Relaxed structures: Si2CGe

In Si2CGe, one C atom in 7 was replaced by B or P. All runs used one cell of 28 atoms, in which the atoms and the lattice relaxed.

B substituting for C in Si2CGe (R3m), 1 in 7, relaxed in PBE (GPAW):
{"group": "R3", "cell": {"a": 9.13, "c": 18.133}, "sites": [["B", "3a", 0, 0, 0.5177], ["C", "9b", 0.0452, 0.2336, 0.1858], ["C", "9b", 0.1433, 0.7109, 0.5177], ["Ge", "3a", 0, 0, 0.0221], ["Ge", "9b", 0.0478, 0.2399, 0.6896], ["Ge", "9b", 0.1405, 0.7158, 0.0224], ["Si", "3a", 0, 0, 0.1562], ["Si", "3a", 0, 0, 0.6276], ["Si", "9b", 0.0465, 0.2383, 0.8221], ["Si", "9b", 0.048, 0.2366, 0.2918], ["Si", "9b", 0.139, 0.7157, 0.1561], ["Si", "9b", 0.1436, 0.7149, 0.6233]]}

P substituting for C in Si2CGe (R3m), 1 in 7, relaxed in PBE (GPAW) (doubtful):
{"group": "R3", "cell": {"a": 9.441, "c": 17.807}, "sites": [["C", "9b", 0.0379, 0.8064, 0.1499], ["C", "9b", 0.1536, 0.4382, 0.4798], ["Ge", "3a", 0, 0, 0.9808], ["Ge", "9b", 0.05, 0.8075, 0.6477], ["Ge", "9b", 0.1358, 0.4168, 0.9792], ["P", "3a", 0, 0, 0.4814], ["Si", "3a", 0, 0, 0.355], ["Si", "3a", 0, 0, 0.8444], ["Si", "9b", 0.0449, 0.8103, 0.0423], ["Si", "9b", 0.0551, 0.7789, 0.5144], ["Si", "9b", 0.139, 0.4251, 0.8445], ["Si", "9b", 0.1456, 0.4295, 0.3718]]}
